Monoclinic TiSn3S6Se2 from first principles

This crystal was modelled from HfSn3S6Se2 (C2/m; itself made from SnS2 by substitution) by replacing Hf by Ti.

Structure relaxed by r2SCAN in our DFT code. Also run on that structure: G0W0@r2SCAN (VASP). Relaxed separately: PBEsol (our DFT code).

Computing times, on virtual CPUs of a shared AMD EPYC server
Method | k-points | One run
r2SCAN (our DFT code) | 6×6×6 | 2.8 min on 1 CPU
r2SCAN (VASP) | 6×6×6 | not given
PBEsol (our DFT code) | 6×6×6 | 98 s on 1 CPU
HSE06 (our DFT code) | 3×3×3 | 54 s on 2 CPUs
G0W0@r2SCAN (VASP) | 2×2×2 | not given
evGW0@r2SCAN (VASP) | 2×2×2 | not given
One run is the wall time to compute the 12-atom cell from scratch, at fixed geometry with those k-points, plus any analysis of its bands, orbitals and charges, which differs between methods.

The G0W0@r2SCAN gap is rough, as its basis and k-mesh aren't fully converged. The formation energy's elemental references include the S8 molecule.

Property | Method and value
Band gap (eV) | r2SCAN gives 0.58, G0W0@r2SCAN gives 1.10, PBEsol gives 0.17
Formation energy (eV/atom) | r2SCAN gives −0.681, PBEsol gives −0.581
Volume per atom (Å³) | r2SCAN gives 23.72, PBEsol gives 23.00
Bulk modulus (GPa) | PBEsol gives 39
Harmonic-mean electron mass (m_e) | r2SCAN gives 0.422
Harmonic-mean hole mass (m_e) | r2SCAN gives 0.98

In r2SCAN the gap is nearly direct; the valence edge is mainly S p and Se p; the conduction edge is mainly S p, Ti d and Sn s. The self-consistent evGW0@r2SCAN in the program VASP gives a band gap of 1.22 eV.

At 0 K, PBEsol finds it unstable, with imaginary vibration at the zone centre (down to 74i cm⁻¹).

Monoclinic, C2/m (No. 12), with a = 12.646 Å, b = 7.510 Å, c = 7.260 Å, β = 124.4°
S 8j (0.4979, 0.232, 0.236), 4i (0.2535, 0, 0.247)
Se 4i (0.2491, 0, 0.735)
Sn 4e (1/4, 1/4, 0), 2d (0, 1/2, 1/2)
Ti 2b (0, 1/2, 0)

Ti has 4 S at 2.46 and 2 Se at 2.62 Å.